NbFe6Pb6 (P6/mmm)

This crystal was derived from NbFe6Ge6 (P6/mmm) by replacing Ge by Pb.

PBEsol: plane-wave DFT (VASP), gave the structure
SevenNet-0: machine-learned potential, relaxed for itself
LDA (VWN): all-electron DFT (FLEUR), at the PBEsol geometry

Computing times, on virtual CPUs of a shared server
Method | k-points | One run
PBEsol (VASP) | 8×8×4 | not given
LDA (VWN) (FLEUR) | 8×8×4 | 21 min on 8 CPUs
SevenNet-0 | n/a | under 1 s on 1 CPU
One run is the wall time to compute the 13-atom cell from scratch, at fixed geometry with those k-points, plus any analysis of its bands, orbitals and charges, which differs between methods.

The density of states is a broadened average over interpolated bands, and can be 20% or more from the value at the Fermi level itself. Bulk NbFe6Pb6 was computed with parallel spins. At its relaxed geometry under PBEsol, one antiparallel start ends about 140 meV per magnetic atom higher, and no other order was tried.

data_NbFe6Pb6
_symmetry_space_group_name_H-M 'P6/mmm'
_symmetry_Int_Tables_number 191
_cell_length_a 5.397
_cell_length_b 5.397
_cell_length_c 9.164
_cell_angle_alpha 90
_cell_angle_beta 90
_cell_angle_gamma 120
loop_
_atom_site_label
_atom_site_fract_x
_atom_site_fract_y
_atom_site_fract_z
Fe1 0 0.5 0.2452
Pb1 0 0 0.3171
Pb2 0.3333 0.6667 0.5
Pb3 0.3333 0.6667 0
Nb1 0 0 0

At 0 K, SevenNet-0 finds it unstable, with imaginary vibration at the zone centre (down to 57i cm⁻¹). In PBEsol it is unstable against its elements.

Property | PBEsol | SevenNet-0 | LDA (VWN)
Formation energy (eV/atom) | 0.401 | 0.415 | n/a
Spin moment per atom (μB) | 1.14 | n/a | 1.11
Volume per atom (Å³) | 17.78 | 18.70 | n/a
Density of states within 0.4 eV of E_F (states/eV per atom) | 0.83 | n/a | 0.95

It has no band gap in PBEsol, and the states at the Fermi level are mainly Fe d.